Relaxed structures: Zr2MoGe6

In Zr2MoGe6, every Mo atom was replaced by Ti, V or W. Each began in the structure of Zr2MoGe6, and the atoms and the lattice relaxed within its symmetry.

Zr2MoGe6 (C222), relaxed in PBEsol (our DFT code):
{"group": "C222", "cell": {"a": 4.998, "b": 8.714, "c": 6.868}, "sites": [["Ge", "4g", 0, 0.3322, 0], ["Ge", "8l", 0.2442, 0.4201, 0.3242], ["Mo", "2a", 0, 0, 0], ["Zr", "4k", 0.25, 0.25, 0.664]]}

Zr2MoGe6 (C222), relaxed in LDA (VASP):
{"group": "C222", "cell": {"a": 4.968, "b": 8.66, "c": 6.827}, "sites": [["Ge", "4g", 0, 0.3321, 0], ["Ge", "8l", 0.2441, 0.4201, 0.3242], ["Mo", "2a", 0, 0, 0], ["Zr", "4k", 0.25, 0.25, 0.664]]}

Zr2MoGe6 (C222), relaxed in r2SCAN+SOC (our DFT code):
{"group": "C222", "cell": {"a": 5.038, "b": 8.805, "c": 6.896}, "sites": [["Ge", "4g", 0, 0.3323, 0], ["Ge", "8l", 0.2427, 0.4207, 0.3233], ["Mo", "2a", 0, 0, 0], ["Zr", "4k", 0.25, 0.25, 0.6641]]}

Zr2MoGe6 (C222), relaxed in HSE06 (our DFT code):
{"group": "C222", "cell": {"a": 5.019, "b": 8.763, "c": 6.871}, "sites": [["Ge", "4g", 0, 0.3321, 0], ["Ge", "8l", 0.2426, 0.4207, 0.3234], ["Mo", "2a", 0, 0, 0], ["Zr", "4k", 0.25, 0.25, 0.6641]]}

Zr2MoGe6 (C222), relaxed in HSEsol (our DFT code):
{"group": "C222", "cell": {"a": 4.978, "b": 8.688, "c": 6.826}, "sites": [["Ge", "4g", 0, 0.3323, 0], ["Ge", "8l", 0.2426, 0.4206, 0.3236], ["Mo", "2a", 0, 0, 0], ["Zr", "4k", 0.25, 0.25, 0.6641]]}

Zr2MoGe6 (C222), relaxed in BLYP (SIESTA):
{"group": "C222", "cell": {"a": 5.217, "b": 9.092, "c": 7.059}, "sites": [["Ge", "4g", 0, 0.3289, 0], ["Ge", "8l", 0.2469, 0.4195, 0.3228], ["Mo", "2a", 0, 0, 0], ["Zr", "4k", 0.25, 0.25, 0.6634]]}

Zr2TiGe6 (C222), relaxed in PBEsol (our DFT code):
{"group": "C222", "cell": {"a": 5.026, "b": 8.753, "c": 6.947}, "sites": [["Ge", "4g", 0, 0.3343, 0], ["Ge", "8l", 0.249, 0.4194, 0.3267], ["Ti", "2a", 0, 0, 0], ["Zr", "4k", 0.25, 0.25, 0.665]]}

Zr2TiGe6 (C222), relaxed in r2SCAN+SOC (our DFT code):
{"group": "C222", "cell": {"a": 5.07, "b": 8.84, "c": 6.981}, "sites": [["Ge", "4g", 0, 0.3349, 0], ["Ge", "8l", 0.248, 0.4198, 0.3262], ["Ti", "2a", 0, 0, 0], ["Zr", "4k", 0.25, 0.25, 0.665]]}

Zr2TiGe6 (C222), relaxed in HSE06 (our DFT code):
{"group": "C222", "cell": {"a": 5.054, "b": 8.809, "c": 6.958}, "sites": [["Ge", "4g", 0, 0.335, 0], ["Ge", "8l", 0.2483, 0.4197, 0.3263], ["Ti", "2a", 0, 0, 0], ["Zr", "4k", 0.25, 0.25, 0.6651]]}

Zr2TiGe6 (C222), relaxed in HSEsol (our DFT code):
{"group": "C222", "cell": {"a": 5.011, "b": 8.732, "c": 6.908}, "sites": [["Ge", "4g", 0, 0.3349, 0], ["Ge", "8l", 0.2482, 0.4198, 0.3262], ["Ti", "2a", 0, 0, 0], ["Zr", "4k", 0.25, 0.25, 0.665]]}

Zr2TiGe6 (C222), relaxed in BLYP (SIESTA):
{"group": "C222", "cell": {"a": 5.258, "b": 9.129, "c": 7.135}, "sites": [["Ge", "4g", 0, 0.3278, 0], ["Ge", "8l", 0.2477, 0.0812, 0.3256], ["Ti", "2a", 0, 0, 0], ["Zr", "4k", 0.25, 0.25, 0.6646]]}

Zr2VGe6 (C222), relaxed in PBEsol (our DFT code):
{"group": "C222", "cell": {"a": 4.978, "b": 8.701, "c": 6.871}, "sites": [["Ge", "4g", 0, 0.3323, 0], ["Ge", "8l", 0.2486, 0.4208, 0.3224], ["V", "2a", 0, 0, 0], ["Zr", "4k", 0.25, 0.25, 0.6637]]}

Zr2VGe6 (C222), relaxed in r2SCAN+SOC (our DFT code):
{"group": "C222", "cell": {"a": 5.019, "b": 8.792, "c": 6.9}, "sites": [["Ge", "4g", 0, 0.3326, 0], ["Ge", "8l", 0.2474, 0.4214, 0.3215], ["V", "2a", 0, 0, 0], ["Zr", "4k", 0.25, 0.25, 0.6638]]}

Zr2VGe6 (C222), relaxed in HSE06 (our DFT code):
{"group": "C222", "cell": {"a": 4.999, "b": 8.761, "c": 6.869}, "sites": [["Ge", "4g", 0, 0.3329, 0], ["Ge", "8l", 0.2477, 0.4216, 0.3215], ["V", "2a", 0, 0, 0], ["Zr", "4k", 0.25, 0.25, 0.6641]]}

Zr2VGe6 (C222), relaxed in HSEsol (our DFT code):
{"group": "C222", "cell": {"a": 4.955, "b": 8.68, "c": 6.822}, "sites": [["Ge", "4g", 0, 0.333, 0], ["Ge", "8l", 0.2479, 0.4215, 0.3215], ["V", "2a", 0, 0, 0], ["Zr", "4k", 0.25, 0.25, 0.664]]}

Zr2VGe6 (C222), relaxed in BLYP (SIESTA):
{"group": "C222", "cell": {"a": 5.221, "b": 9.08, "c": 7.049}, "sites": [["Ge", "4g", 0, 0.3254, 0], ["Ge", "8l", 0.2478, 0.08, 0.3195], ["V", "2a", 0, 0, 0], ["Zr", "4k", 0.25, 0.25, 0.6624]]}

Zr2WGe6 (C222), relaxed in LDA (VASP):
{"group": "C222", "cell": {"a": 4.969, "b": 8.651, "c": 6.823}, "sites": [["Ge", "4g", 0, 0.3323, 0], ["Ge", "8l", 0.2435, 0.4196, 0.3249], ["W", "2a", 0, 0, 0], ["Zr", "4k", 0.25, 0.25, 0.665]]}

Zr2WGe6 (C222), relaxed in r2SCAN+SOC (our DFT code):
{"group": "C222", "cell": {"a": 5.036, "b": 8.791, "c": 6.889}, "sites": [["Ge", "4g", 0, 0.3325, 0], ["Ge", "8l", 0.2423, 0.4202, 0.3238], ["W", "2a", 0, 0, 0], ["Zr", "4k", 0.25, 0.25, 0.6651]]}

Zr2WGe6 (C222), relaxed in HSE06 (our DFT code):
{"group": "C222", "cell": {"a": 5.021, "b": 8.754, "c": 6.867}, "sites": [["Ge", "4g", 0, 0.3324, 0], ["Ge", "8l", 0.242, 0.4201, 0.3242], ["W", "2a", 0, 0, 0], ["Zr", "4k", 0.25, 0.25, 0.6652]]}

Zr2WGe6 (C222), relaxed in HSEsol (our DFT code):
{"group": "C222", "cell": {"a": 4.981, "b": 8.678, "c": 6.823}, "sites": [["Ge", "4g", 0, 0.3325, 0], ["Ge", "8l", 0.242, 0.42, 0.3244], ["W", "2a", 0, 0, 0], ["Zr", "4k", 0.25, 0.25, 0.6652]]}

Zr2WGe6 (C222), relaxed in BLYP (SIESTA):
{"group": "C222", "cell": {"a": 5.216, "b": 9.079, "c": 7.049}, "sites": [["Ge", "4g", 0, 0.3288, 0], ["Ge", "8l", 0.2464, 0.4191, 0.323], ["W", "2a", 0, 0, 0], ["Zr", "4k", 0.25, 0.25, 0.6643]]}
